Relaxed structures: Sr6SeTe5

Films of Sr6SeTe5 with (010) faces were cut to different thicknesses. Each has the bulk's composition, and bare surfaces. Indices refer to the conventional cell of the ordered crystal (C2/m). On the cubic axes of the simpler crystal in which Se and Te aren't told apart, (010) is of the type {110}. The in-plane lattice was held at the bulk's, and all atoms relaxed.

The (010) surface of Sr6SeTe5 (C2/m), 6.9 Å film, relaxed in HSE06:
12
Lattice="8.1137 0.0002 0 -2.7098 7.6532 0 0 0 17.7024" pbc="T T F"
Te 0 0 6.465
Te 2.702 3.827 6.465
Sr 5.362 1.849 6.732
Sr 0.042 5.804 6.732
Se 4.057 0 8.851
Sr 1.399 1.88 8.851
Te -1.355 3.827 8.851
Sr 4.005 5.774 8.851
Sr 5.362 1.849 10.97
Sr 0.042 5.804 10.97
Te 0 0 11.237
Te 2.702 3.827 11.237

The (010) surface of Sr6SeTe5 (C2/m), 6.9 Å film, relaxed in PBEsol:
12
Lattice="8.0079 0 0 -2.6746 7.5537 0 0 0 17.7024" pbc="T T F"
Te 0 0 6.488
Te 2.667 3.777 6.488
Sr 5.291 1.823 6.748
Sr 0.043 5.731 6.748
Se 4.004 0 8.851
Sr 1.382 1.854 8.851
Te -1.337 3.777 8.851
Sr 3.951 5.7 8.851
Sr 5.291 1.823 10.954
Sr 0.043 5.731 10.954
Te 0 0 11.214
Te 2.667 3.777 11.214

The (010) surface of Sr6SeTe5 (C2/m), 6.9 Å film, relaxed in r2SCAN:
12
Lattice="8.1255 0.0003 0 -2.7137 7.6642 0 0 0 17.7024" pbc="T T F"
Te 0 0 6.463
Te 2.706 3.832 6.463
Sr 5.369 1.851 6.726
Sr 0.043 5.814 6.726
Se 4.063 0 8.851
Sr 1.402 1.882 8.851
Te -1.357 3.832 8.851
Sr 4.01 5.783 8.851
Sr 5.369 1.851 10.976
Sr 0.043 5.814 10.976
Te 0 0 11.24
Te 2.706 3.832 11.24

The (010) surface of Sr6SeTe5 (C2/m), 13.9 Å film, relaxed in HSE06:
24
Lattice="8.1137 0.0002 0 -2.7098 7.6532 0 0 0 24.6395" pbc="T T F"
Te 0 0 6.383
Te 2.702 3.827 6.395
Sr 5.362 1.853 6.749
Sr 0.042 5.8 6.749
Sr 1.406 1.864 8.674
Sr 3.998 5.79 8.674
Se 4.057 0 8.795
Te -1.355 3.827 8.832
Te 0 0 11.146
Te 2.702 3.827 11.116
Sr 5.388 1.863 11.159
Sr 0.016 5.79 11.159
Te 4.057 0 13.523
Sr 1.371 1.964 13.481
Te -1.355 3.827 13.493
Sr 4.033 5.69 13.481
Te 0 0 15.807
Se 2.702 3.827 15.844
Sr 5.353 1.963 15.966
Sr 0.051 5.691 15.966
Sr 1.397 1.974 17.891
Sr 4.007 5.68 17.891
Te 4.057 0 18.245
Te -1.355 3.827 18.256

The (010) surface of Sr6SeTe5 (C2/m), 13.9 Å film, relaxed in PBEsol:
24
Lattice="8.0079 0 0 -2.6746 7.5537 0 0 0 24.6395" pbc="T T F"
Te 0 0 6.454
Te 2.667 3.777 6.468
Sr 5.29 1.827 6.809
Sr 0.043 5.727 6.809
Sr 1.387 1.838 8.732
Sr 3.946 5.716 8.732
Se 4.004 0 8.851
Te -1.337 3.777 8.879
Te 2.667 3.777 11.128
Te 0 0 11.168
Sr 5.314 1.836 11.168
Sr 0.019 5.718 11.168
Te 4.004 0 13.511
Sr 1.357 1.941 13.471
Te -1.337 3.777 13.472
Sr 3.977 5.613 13.471
Te 0 0 15.76
Se 2.667 3.777 15.789
Sr 5.284 1.939 15.908
Sr 0.05 5.615 15.908
Sr 1.38 1.95 17.83
Sr 3.953 5.604 17.83
Te 4.004 0 18.172
Te -1.337 3.777 18.186

The (010) surface of Sr6SeTe5 (C2/m), 13.9 Å film, relaxed in r2SCAN:
24
Lattice="8.1255 0.0003 0 -2.7137 7.6642 0 0 0 24.6395" pbc="T T F"
Te 0 0 6.378
Te 2.706 3.832 6.389
Sr 5.369 1.854 6.737
Sr 0.043 5.81 6.737
Sr 1.408 1.866 8.674
Sr 4.004 5.798 8.674
Se 4.063 0 8.795
Te -1.357 3.832 8.825
Te 0 0 11.146
Te 2.706 3.832 11.116
Sr 5.395 1.865 11.153
Sr 0.017 5.799 11.153
Te 4.063 0 13.524
Sr 1.374 1.967 13.486
Te -1.357 3.832 13.494
Sr 4.038 5.698 13.486
Te 0 0 15.814
Se 2.706 3.832 15.845
Sr 5.36 1.966 15.966
Sr 0.051 5.698 15.966
Sr 1.4 1.978 17.903
Sr 4.012 5.686 17.903
Te 4.063 0 18.25
Te -1.357 3.832 18.261

The (010) surface of Sr6SeTe5 (C2/m), 20.8 Å film, relaxed in HSE06:
36
Lattice="8.1137 0.0002 0 -2.7098 7.6532 0 0 0 31.5767" pbc="T T F"
Te 0 0 6.344
Te 2.702 3.827 6.355
Sr 5.362 1.852 6.693
Sr 0.042 5.801 6.693
Sr 1.404 1.865 8.644
Sr 4 5.788 8.644
Se 4.057 0 8.744
Te -1.355 3.827 8.775
Te 0 0 11.113
Sr 5.386 1.86 11.081
Te 2.702 3.827 11.088
Sr 0.018 5.794 11.081
Te -1.355 3.827 13.419
Te 4.057 0 13.457
Sr 1.374 1.963 13.498
Sr 4.03 5.69 13.498
Te 0 0 15.788
Sr 5.339 1.986 15.788
Se 2.702 3.827 15.788
Sr 0.065 5.668 15.788
Te 4.057 0 18.119
Sr 1.374 1.963 18.079
Sr 4.03 5.69 18.079
Te -1.355 3.827 18.158
Te 0 0 20.464
Sr 5.386 1.86 20.496
Te 2.702 3.827 20.489
Sr 0.018 5.794 20.496
Se 4.057 0 22.833
Te -1.355 3.827 22.801
Sr 1.404 1.865 22.933
Sr 4 5.788 22.933
Sr 5.362 1.852 24.884
Sr 0.042 5.801 24.884
Te 0 0 25.232
Te 2.702 3.827 25.221

The (010) surface of Sr6SeTe5 (C2/m), 20.8 Å film, relaxed in PBEsol:
36
Lattice="8.0079 0 0 -2.6746 7.5537 0 0 0 31.5767" pbc="T T F"
Te 0 0 6.461
Te 2.667 3.777 6.474
Sr 5.29 1.826 6.799
Sr 0.043 5.728 6.799
Sr 1.386 1.839 8.747
Sr 3.947 5.715 8.747
Se 4.004 0 8.844
Te -1.337 3.777 8.868
Sr 5.312 1.832 11.138
Te 2.667 3.777 11.147
Sr 0.021 5.721 11.138
Te 0 0 11.18
Te -1.337 3.777 13.441
Te 4.004 0 13.491
Sr 1.359 1.94 13.53
Sr 3.974 5.614 13.53
Te 0 0 15.788
Sr 5.272 1.962 15.788
Se 2.667 3.777 15.788
Sr 0.061 5.592 15.788
Sr 1.359 1.94 18.046
Sr 3.974 5.614 18.046
Te 4.004 0 18.086
Te -1.337 3.777 18.135
Te 0 0 20.396
Sr 5.312 1.832 20.439
Te 2.667 3.777 20.43
Sr 0.021 5.721 20.439
Se 4.004 0 22.733
Te -1.337 3.777 22.708
Sr 1.386 1.839 22.83
Sr 3.947 5.715 22.83
Sr 5.29 1.826 24.778
Sr 0.043 5.728 24.778
Te 0 0 25.116
Te 2.667 3.777 25.103

The (010) surface of Sr6SeTe5 (C2/m), 20.8 Å film, relaxed in r2SCAN:
36
Lattice="8.1255 0.0003 0 -2.7137 7.6642 0 0 0 31.5767" pbc="T T F"
Te 0 0 6.333
Te 2.706 3.832 6.345
Sr 5.369 1.853 6.676
Sr 0.043 5.811 6.676
Sr 1.407 1.868 8.638
Sr 4.005 5.797 8.638
Se 4.063 0 8.738
Te -1.357 3.832 8.764
Te 0 0 11.106
Sr 5.393 1.862 11.072
Te 2.706 3.832 11.081
Sr 0.019 5.802 11.072
Te -1.357 3.832 13.415
Te 4.063 0 13.454
Sr 1.377 1.966 13.496
Sr 4.035 5.698 13.496
Te 0 0 15.788
Sr 5.347 1.988 15.788
Se 2.706 3.832 15.788
Sr 0.065 5.676 15.788
Te 4.063 0 18.123
Sr 1.377 1.966 18.081
Sr 4.035 5.698 18.081
Te -1.357 3.832 18.161
Te 0 0 20.471
Sr 5.393 1.862 20.505
Te 2.706 3.832 20.495
Sr 0.019 5.802 20.505
Se 4.063 0 22.838
Te -1.357 3.832 22.813
Sr 1.407 1.868 22.939
Sr 4.005 5.797 22.939
Sr 5.369 1.853 24.9
Sr 0.043 5.811 24.9
Te 0 0 25.243
Te 2.706 3.832 25.232
